Relaxed structures: Au6CuInSn8

In Au6CuInSn8, one Sn atom in 24 (site 2 of 4) was replaced by Al or Bi. All runs used one cell of 48 atoms, in which the atoms and the lattice relaxed.

Au6CuInSn8 (P-3m1), relaxed in r2SCAN (our DFT code):
{"group": "P-3m1", "cell": {"a": 4.269, "c": 23.865}, "sites": [["Au", "2c", 0, 0, 0.1095], ["Au", "2c", 0, 0, 0.2301], ["Au", "2c", 0, 0, 0.3518], ["Cu", "1a", 0, 0, 0], ["In", "1b", 0, 0, 0.5], ["Sn", "2d", "1/3", "2/3", 0.0498], ["Sn", "2d", "1/3", "2/3", 0.2917], ["Sn", "2d", "1/3", "2/3", 0.5938], ["Sn", "2d", "1/3", "2/3", 0.8295]]}

Au6CuInSn8 (P-3m1), relaxed in PBEsol (our DFT code):
{"group": "P-3m1", "cell": {"a": 4.247, "c": 23.593}, "sites": [["Au", "2c", 0, 0, 0.11], ["Au", "2c", 0, 0, 0.2308], ["Au", "2c", 0, 0, 0.3528], ["Cu", "1a", 0, 0, 0], ["In", "1b", 0, 0, 0.5], ["Sn", "2d", "1/3", "2/3", 0.1711], ["Sn", "2d", "1/3", "2/3", 0.4077], ["Sn", "2d", "1/3", "2/3", 0.7077], ["Sn", "2d", "1/3", "2/3", 0.95]]}

Au6CuInSn8 (P-3m1), relaxed in BEEF-vdW (VASP):
{"group": "P-3m1", "cell": {"a": 4.371, "c": 24.588}, "sites": [["Au", "2c", 0, 0, 0.1092], ["Au", "2c", 0, 0, 0.2301], ["Au", "2c", 0, 0, 0.352], ["Cu", "1a", 0, 0, 0], ["In", "1b", 0, 0, 0.5], ["Sn", "2d", "1/3", "2/3", 0.1705], ["Sn", "2d", "1/3", "2/3", 0.4049], ["Sn", "2d", "1/3", "2/3", 0.709], ["Sn", "2d", "1/3", "2/3", 0.9507]]}

Au6CuInSn8 (P-3m1), relaxed in HSE06 (our DFT code):
{"group": "P-3m1", "cell": {"a": 4.274, "c": 23.952}, "sites": [["Au", "2c", 0, 0, 0.1096], ["Au", "2c", 0, 0, 0.2293], ["Au", "2c", 0, 0, 0.3499], ["Cu", "1a", 0, 0, 0], ["In", "1b", 0, 0, 0.5], ["Sn", "2d", "1/3", "2/3", 0.0506], ["Sn", "2d", "1/3", "2/3", 0.2913], ["Sn", "2d", "1/3", "2/3", 0.5959], ["Sn", "2d", "1/3", "2/3", 0.83]]}

Al substituting for Sn (site 2 of 4) in Au6CuInSn8 (P-3m1), 1 in 24, relaxed in r2SCAN (our DFT code):
{"group": "P31m", "cell": {"a": 7.361, "c": 23.884}, "sites": [["Al", "1a", 0, 0, 0.7064], ["Au", "3c", 0, 0.6659, 0.8892], ["Au", "3c", 0, 0.6664, 0.109], ["Au", "3c", 0, 0.6666, 0.2299], ["Au", "3c", 0, 0.6667, 0.3522], ["Au", "3c", 0, 0.6805, 0.6505], ["Au", "3c", 0, 0.6865, 0.7683], ["Cu", "3c", 0, 0.6673, 0.9992], ["In", "3c", 0, 0.665, 0.5025], ["Sn", "1a", 0, 0, 0.17], ["Sn", "1a", 0, 0, 0.4074], ["Sn", "1a", 0, 0, 0.9479], ["Sn", "2b", "1/3", "2/3", 0.17], ["Sn", "2b", "1/3", "2/3", 0.4073], ["Sn", "2b", "1/3", "2/3", 0.7089], ["Sn", "2b", "1/3", "2/3", 0.9496], ["Sn", "3c", 0, 0.3327, 0.0493], ["Sn", "3c", 0, 0.3331, 0.2915], ["Sn", "3c", 0, 0.3374, 0.8282], ["Sn", "3c", 0, 0.3393, 0.5957]]}

Al substituting for Sn (site 2 of 4) in Au6CuInSn8 (P-3m1), 1 in 24, relaxed in PBEsol (our DFT code):
{"group": "P31m", "cell": {"a": 7.322, "c": 23.627}, "sites": [["Al", "1a", 0, 0, 0.2934], ["Au", "3c", 0, 0.3142, 0.2323], ["Au", "3c", 0, 0.3181, 0.3506], ["Au", "3c", 0, 0.3332, 0.1112], ["Au", "3c", 0, 0.3333, 0.6469], ["Au", "3c", 0, 0.3333, 0.7693], ["Au", "3c", 0, 0.3335, 0.8904], ["Cu", "3c", 0, 0.3331, 0.0007], ["In", "3c", 0, 0.3337, 0.498], ["Sn", "1a", 0, 0, 0.052], ["Sn", "1a", 0, 0, 0.5913], ["Sn", "1a", 0, 0, 0.8295], ["Sn", "2b", "1/3", "2/3", 0.0509], ["Sn", "2b", "1/3", "2/3", "7/24"], ["Sn", "2b", "1/3", "2/3", 0.5913], ["Sn", "2b", "1/3", "2/3", 0.8294], ["Sn", "3c", 0, 0.6588, 0.4059], ["Sn", "3c", 0, 0.6617, 0.1723], ["Sn", "3c", 0, 0.6668, 0.7078], ["Sn", "3c", 0, 0.6673, 0.9503]]}

Al substituting for Sn (site 2 of 4) in Au6CuInSn8 (P-3m1), 1 in 24, relaxed in BEEF-vdW (VASP):
{"group": "P31m", "cell": {"a": 7.525, "c": 24.646}, "sites": [["Al", "1a", 0, 0, 0.2917], ["Au", "3c", 0, 0.3075, 0.2322], ["Au", "3c", 0, 0.3104, 0.3495], ["Au", "3c", 0, 0.3313, 0.1106], ["Au", "3c", 0, 0.3333, 0.6475], ["Au", "3c", 0, 0.3335, 0.7698], ["Au", "3c", 0, 0.3335, 0.8912], ["Cu", "3c", 0, 0.3335, 0.0008], ["In", "3c", 0, 0.333, 0.498], ["Sn", "1a", 0, 0, 0.0511], ["Sn", "1a", 0, 0, 0.5936], ["Sn", "1a", 0, 0, 0.8296], ["Sn", "2b", "1/3", "2/3", 0.0504], ["Sn", "2b", "1/3", "2/3", 0.2908], ["Sn", "2b", "1/3", "2/3", 0.5937], ["Sn", "2b", "1/3", "2/3", 0.8297], ["Sn", "3c", 0, 0.6523, 0.4035], ["Sn", "3c", 0, 0.6593, 0.1719], ["Sn", "3c", 0, 0.6669, 0.7088], ["Sn", "3c", 0, 0.6678, 0.951]]}

Al substituting for Sn (site 2 of 4) in Au6CuInSn8 (P-3m1), 1 in 24, relaxed in HSE06 (our DFT code):
{"group": "P31m", "cell": {"a": 7.372, "c": 23.954}, "sites": [["Al", "1a", 0, 0, 0.7067], ["Au", "3c", 0, 0.6653, 0.8891], ["Au", "3c", 0, 0.6662, 0.1094], ["Au", "3c", 0, 0.6667, 0.2293], ["Au", "3c", 0, 0.6668, 0.3503], ["Au", "3c", 0, 0.6803, 0.652], ["Au", "3c", 0, 0.6858, 0.7691], ["Cu", "3c", 0, 0.6679, 0.9993], ["In", "3c", 0, 0.664, 0.5023], ["Sn", "1a", 0, 0, 0.1695], ["Sn", "1a", 0, 0, 0.4056], ["Sn", "1a", 0, 0, 0.9467], ["Sn", "2b", "1/3", "2/3", 0.1698], ["Sn", "2b", "1/3", "2/3", 0.4052], ["Sn", "2b", "1/3", "2/3", 0.7094], ["Sn", "2b", "1/3", "2/3", 0.9491], ["Sn", "3c", 0, 0.3327, 0.0504], ["Sn", "3c", 0, 0.3331, 0.291], ["Sn", "3c", 0, 0.3374, 0.8286], ["Sn", "3c", 0, 0.3394, 0.5973]]}

Bi substituting for Sn (site 2 of 4) in Au6CuInSn8 (P-3m1), 1 in 24, relaxed in r2SCAN (our DFT code):
{"group": "P31m", "cell": {"a": 7.417, "c": 23.845}, "sites": [["Au", "3c", 0, 0.3323, 0.8899], ["Au", "3c", 0, 0.333, 0.6481], ["Au", "3c", 0, 0.3333, 0.7696], ["Au", "3c", 0, 0.334, 0.1086], ["Au", "3c", 0, 0.3443, 0.354], ["Au", "3c", 0, 0.3446, 0.2292], ["Bi", "1a", 0, 0, 0.2924], ["Cu", "3c", 0, 0.3331, 0.9992], ["In", "3c", 0, 0.3333, 0.502], ["Sn", "1a", 0, 0, 0.0488], ["Sn", "1a", 0, 0, 0.594], ["Sn", "1a", 0, 0, 0.8288], ["Sn", "2b", "1/3", "2/3", 0.049], ["Sn", "2b", "1/3", "2/3", 0.2922], ["Sn", "2b", "1/3", "2/3", 0.594], ["Sn", "2b", "1/3", "2/3", 0.8291], ["Sn", "3c", 0, 0.6656, 0.9496], ["Sn", "3c", 0, 0.6662, 0.7079], ["Sn", "3c", 0, 0.6712, 0.1695], ["Sn", "3c", 0, 0.6738, 0.4081]]}

Bi substituting for Sn (site 2 of 4) in Au6CuInSn8 (P-3m1), 1 in 24, relaxed in PBEsol (our DFT code):
{"group": "P31m", "cell": {"a": 7.377, "c": 23.572}, "sites": [["Au", "3c", 0, 0.6548, 0.6451], ["Au", "3c", 0, 0.6559, 0.77], ["Au", "3c", 0, 0.6659, 0.8908], ["Au", "3c", 0, 0.6664, 0.2312], ["Au", "3c", 0, 0.6672, 0.3529], ["Au", "3c", 0, 0.6679, 0.1106], ["Bi", "1a", 0, 0, 0.707], ["Cu", "3c", 0, 0.6667, 0.0007], ["In", "3c", 0, 0.6647, 0.4984], ["Sn", "1a", 0, 0, 0.1718], ["Sn", "1a", 0, 0, 0.4079], ["Sn", "1a", 0, 0, 0.9509], ["Sn", "2b", "1/3", "2/3", 0.1713], ["Sn", "2b", "1/3", "2/3", 0.4076], ["Sn", "2b", "1/3", "2/3", 0.7073], ["Sn", "2b", "1/3", "2/3", 0.9504], ["Sn", "3c", 0, 0.3245, 0.5904], ["Sn", "3c", 0, 0.3286, 0.8298], ["Sn", "3c", 0, 0.3338, 0.2927], ["Sn", "3c", 0, 0.3345, 0.0507]]}

Bi substituting for Sn (site 2 of 4) in Au6CuInSn8 (P-3m1), 1 in 24, relaxed in BEEF-vdW (VASP):
{"group": "P31m", "cell": {"a": 7.594, "c": 24.57}, "sites": [["Au", "3c", 0, 0.3321, 0.8903], ["Au", "3c", 0, 0.3323, 0.6481], ["Au", "3c", 0, 0.3331, 0.7696], ["Au", "3c", 0, 0.3342, 0.1082], ["Au", "3c", 0, 0.3441, 0.2292], ["Au", "3c", 0, 0.3451, 0.3538], ["Bi", "1a", 0, 0, 0.292], ["Cu", "3c", 0, 0.3331, 0.9993], ["In", "3c", 0, 0.3364, 0.5019], ["Sn", "1a", 0, 0, 0.0483], ["Sn", "1a", 0, 0, 0.5949], ["Sn", "1a", 0, 0, 0.8289], ["Sn", "2b", "1/3", "2/3", 0.0486], ["Sn", "2b", "1/3", "2/3", 0.2912], ["Sn", "2b", "1/3", "2/3", 0.5958], ["Sn", "2b", "1/3", "2/3", 0.8293], ["Sn", "3c", 0, 0.6653, 0.9501], ["Sn", "3c", 0, 0.6659, 0.7087], ["Sn", "3c", 0, 0.6714, 0.1696], ["Sn", "3c", 0, 0.6744, 0.4063]]}

Bi substituting for Sn (site 2 of 4) in Au6CuInSn8 (P-3m1), 1 in 24, relaxed in HSE06 (our DFT code):
{"group": "P31m", "cell": {"a": 7.428, "c": 23.91}, "sites": [["Au", "3c", 0, 0.3319, 0.8898], ["Au", "3c", 0, 0.3332, 0.6498], ["Au", "3c", 0, 0.3334, 0.7702], ["Au", "3c", 0, 0.3345, 0.1089], ["Au", "3c", 0, 0.3442, 0.352], ["Au", "3c", 0, 0.3443, 0.2287], ["Bi", "1a", 0, 0, 0.2922], ["Cu", "3c", 0, 0.3329, 0.9994], ["In", "3c", 0, 0.3327, 0.5019], ["Sn", "1a", 0, 0, 0.0499], ["Sn", "1a", 0, 0, 0.5958], ["Sn", "1a", 0, 0, 0.8291], ["Sn", "2b", "1/3", "2/3", 0.0498], ["Sn", "2b", "1/3", "2/3", 0.2916], ["Sn", "2b", "1/3", "2/3", 0.5958], ["Sn", "2b", "1/3", "2/3", 0.8296], ["Sn", "3c", 0, 0.6653, 0.949], ["Sn", "3c", 0, 0.6662, 0.7082], ["Sn", "3c", 0, 0.6718, 0.1692], ["Sn", "3c", 0, 0.6741, 0.4059]]}
